Relaxed structures: HfCuIn

In HfCuIn, every Hf atom was replaced by Sc, Ti or Zr. Each began in the structure of HfCuIn, and the atoms and the lattice relaxed within its symmetry.

HfCuIn (P63mc), relaxed in LDA (GPAW):
{"group": "P6_3mc", "cell": {"a": 4.315, "c": 6.517}, "sites": [["Cu", "2b", "1/3", "2/3", 0.1746], ["Hf", "2a", 0, 0, 0.4991], ["In", "2b", "1/3", "2/3", 0.7632]]}

HfCuIn (P63mc), relaxed in HSEsol (our DFT code):
{"group": "P6_3mc", "cell": {"a": 4.372, "c": 6.592}, "sites": [["Cu", "2b", "1/3", "2/3", 0.1762], ["Hf", "2a", 0, 0, 0.4979], ["In", "2b", "1/3", "2/3", 0.763]]}

HfCuIn (P63mc), relaxed in WC (SIESTA):
{"group": "P6_3mc", "cell": {"a": 4.386, "c": 6.535}, "sites": [["Cu", "2b", "1/3", "2/3", 0.1776], ["Hf", "2a", 0, 0, 0.4978], ["In", "2b", "1/3", "2/3", 0.7616]]}

ScCuIn (P63/mmc), relaxed in LDA (GPAW):
{"group": "P6_3/mmc", "cell": {"a": 4.431, "c": 6.149}, "sites": [["Cu", "2d", "1/3", "2/3", 0.75], ["In", "2c", "1/3", "2/3", 0.25], ["Sc", "2a", 0, 0, 0]]}

ScCuIn (P63/mmc), relaxed in r2SCAN+SOC (our DFT code):
{"group": "P6_3/mmc", "cell": {"a": 4.498, "c": 6.398}, "sites": [["Cu", "2d", "1/3", "2/3", 0.75], ["In", "2c", "1/3", "2/3", 0.25], ["Sc", "2a", 0, 0, 0]]}

ScCuIn (P63/mmc), relaxed in mBEEF (VASP):
{"group": "P6_3/mmc", "cell": {"a": 4.488, "c": 6.451}, "sites": [["Cu", "2d", "1/3", "2/3", 0.75], ["In", "2c", "1/3", "2/3", 0.25], ["Sc", "2a", 0, 0, 0]]}

ScCuIn (P63/mmc), relaxed in HSEsol (our DFT code):
{"group": "P6_3/mmc", "cell": {"a": 4.473, "c": 6.368}, "sites": [["Cu", "2d", "1/3", "2/3", 0.75], ["In", "2c", "1/3", "2/3", 0.25], ["Sc", "2a", 0, 0, 0]]}

TiCuIn (P63/mmc), relaxed in LDA (GPAW):
{"group": "P6_3/mmc", "cell": {"a": 4.372, "c": 5.642}, "sites": [["Cu", "2d", "1/3", "2/3", 0.75], ["In", "2c", "1/3", "2/3", 0.25], ["Ti", "2a", 0, 0, 0]]}

TiCuIn (P63/mmc), relaxed in r2SCAN+SOC (our DFT code):
{"group": "P6_3/mmc", "cell": {"a": 4.448, "c": 5.785}, "sites": [["Cu", "2d", "1/3", "2/3", 0.75], ["In", "2c", "1/3", "2/3", 0.25], ["Ti", "2a", 0, 0, 0]]}

TiCuIn (P63/mmc), relaxed in mBEEF (VASP):
{"group": "P6_3/mmc", "cell": {"a": 4.445, "c": 5.763}, "sites": [["Cu", "2d", "1/3", "2/3", 0.75], ["In", "2c", "1/3", "2/3", 0.25], ["Ti", "2a", 0, 0, 0]]}

TiCuIn (P63/mmc), relaxed in HSEsol (our DFT code):
{"group": "P6_3/mmc", "cell": {"a": 4.427, "c": 5.695}, "sites": [["Cu", "2d", "1/3", "2/3", 0.75], ["In", "2c", "1/3", "2/3", 0.25], ["Ti", "2a", 0, 0, 0]]}

ZrCuIn (P63mc), relaxed in LDA (GPAW):
{"group": "P6_3mc", "cell": {"a": 4.329, "c": 6.603}, "sites": [["Cu", "2b", "1/3", "2/3", 0.1764], ["In", "2b", "1/3", "2/3", 0.7627], ["Zr", "2a", 0, 0, 0.4978]]}

ZrCuIn (P63mc), relaxed in mBEEF (VASP):
{"group": "P6_3mc", "cell": {"a": 4.39, "c": 6.758}, "sites": [["Cu", "2b", "1/3", "2/3", 0.1744], ["In", "2b", "1/3", "2/3", 0.7634], ["Zr", "2a", 0, 0, 0.4993]]}

ZrCuIn (P63mc), relaxed in HSEsol (our DFT code):
{"group": "P6_3mc", "cell": {"a": 4.385, "c": 6.665}, "sites": [["Cu", "2b", "1/3", "2/3", 0.178], ["In", "2b", "1/3", "2/3", 0.7624], ["Zr", "2a", 0, 0, 0.4966]]}

ZrCuIn (P63mc), relaxed in WC (SIESTA):
{"group": "P6_3mc", "cell": {"a": 4.404, "c": 6.636}, "sites": [["Cu", "2b", "1/3", "2/3", 0.179], ["In", "2b", "1/3", "2/3", 0.7615], ["Zr", "2a", 0, 0, 0.4965]]}

TiCuIn (P63mc), held on the lattice of HfCuIn, relaxed in r2SCAN (our DFT code):
{"group": "P6_3mc", "cell": {"a": 4.392, "c": 6.667}, "sites": [["Cu", "2b", "1/3", "2/3", 0.1657], ["In", "2b", "1/3", "2/3", 0.7648], ["Ti", "2a", 0, 0, 0.0065]]}

TiCuIn (P63mc), held on the lattice of HfCuIn, relaxed in PBEsol (our DFT code):
{"group": "P6_3mc", "cell": {"a": 4.372, "c": 6.566}, "sites": [["Cu", "2b", "1/3", "2/3", 0.1711], ["In", "2b", "1/3", "2/3", 0.7627], ["Ti", "2a", 0, 0, 0.0031]]}

TiCuIn (P63mc), held on the lattice of HfCuIn, relaxed in LDA (GPAW):
{"group": "P6_3mc", "cell": {"a": 4.315, "c": 6.517}, "sites": [["Cu", "2b", "1/3", "2/3", 0.1699], ["In", "2b", "1/3", "2/3", 0.7638], ["Ti", "2a", 0, 0, 0.0033]]}

TiCuIn (P63mc), held on the lattice of HfCuIn, relaxed in r2SCAN+SOC (our DFT code):
{"group": "P6_3mc", "cell": {"a": 4.39, "c": 6.662}, "sites": [["Cu", "2b", "1/3", "2/3", 0.1658], ["In", "2b", "1/3", "2/3", 0.7648], ["Ti", "2a", 0, 0, 0.0064]]}

TiCuIn (P63mc), held on the lattice of HfCuIn, relaxed in mBEEF (VASP):
{"group": "P6_3mc", "cell": {"a": 4.366, "c": 6.614}, "sites": [["Cu", "2b", "1/3", "2/3", 0.1705], ["In", "2b", "1/3", "2/3", 0.7626], ["Ti", "2a", 0, 0, 0.0039]]}

TiCuIn (P63mc), held on the lattice of HfCuIn, relaxed in HSEsol (our DFT code):
{"group": "P6_3mc", "cell": {"a": 4.372, "c": 6.592}, "sites": [["Cu", "2b", "1/3", "2/3", 0.1708], ["In", "2b", "1/3", "2/3", 0.7638], ["Ti", "2a", 0, 0, 0.0024]]}

TiCuIn (P63mc), held on the lattice of HfCuIn, relaxed in HSE06 (our DFT code):
{"group": "P6_3mc", "cell": {"a": 4.422, "c": 6.649}, "sites": [["Cu", "2b", "1/3", "2/3", 0.171], ["In", "2b", "1/3", "2/3", 0.7634], ["Ti", "2a", 0, 0, 0.0026]]}
